Crystal record: LaMnGe3 (P63/mmc)

The starting structure is that of LaTiGe3 (P63/mmc), with Ti replaced by Mn.

Method
VASP relaxed the atoms and the lattice in PBE, with PBE PAW potentials (Mn_pv, Ge_d, La), a 520 eV cutoff, Gaussian smearing of 0.1 eV and 5×5×5 k-points along the computed cell's own vectors. The spins are collinear and spin–orbit coupling is left out, so no moment has an orbital part. An atom's moment is the part within a sphere round it, so the atoms' moments needn't add up to the cell's. In a test, such moments on V to Ni lay typically 0.2 to 0.4 μB from measured ordered moments. In a test, a search of spin orders like the one below ended with antiparallel spins for three in four known antiferromagnets, and with parallel ones for seven in eight ferromagnets.

Computing times, on virtual CPUs of a shared Intel Xeon server
Method | k-points | Work | Runs | Total CPU time
PBE (VASP) | 5×5×5 | 1 cell of 10 atoms, relaxed | 7 | 6.8 h
A total includes any relaxation, mostly from another method's geometry, and further runs for band edges, spin states, other properties or references, whose cells and meshes can differ.

The PBE formation energy is against the pure elements, each relaxed by the same method, and has no fitted corrections. In a test on known compounds, such values lay typically 0.05 eV per atom from measured enthalpies, and over 0.18 in one case of ten. It doesn't show whether the crystal is stable against other compounds.

Structure
The crystal is hexagonal, P63/mmc (No. 194), with a = 6.224 Å, c = 5.751 Å. These and the sites are of the conventional cell, and the computed one has 10 atoms.

Element | Site | Position | Spin moment in PBE (μB)
Mn | 2a | 0, 0, 0 | 2.32
Ge | 6h | 0.1908, 0.3817, 1/4 | −0.06
La | 2d | 2/3, 1/3, 1/4 | −0.05

Results
Property | Method and value
Net spin moment of the 10-atom cell | PBE gives 3.91 μB
Formation energy | PBE gives −0.456 eV/atom
Volume | PBE gives 19.29 Å³ per atom

In PBE the state given has parallel spins, and no gap or one of under 0.1 eV. Its spins started with sizes of 4 μB on Mn. The crystal was first relaxed from a start with parallel spins, and two other patterns of signs were then tried at that geometry. The first state is the one given. The nearest other had antiparallel spins that cancel, and lay 21 meV per atom of Mn above it. An order that wasn't tried may lie lower. The relaxation kept the symmetry of the atoms and their starting spins. Any distortions of under 0.02 Å were then averaged out.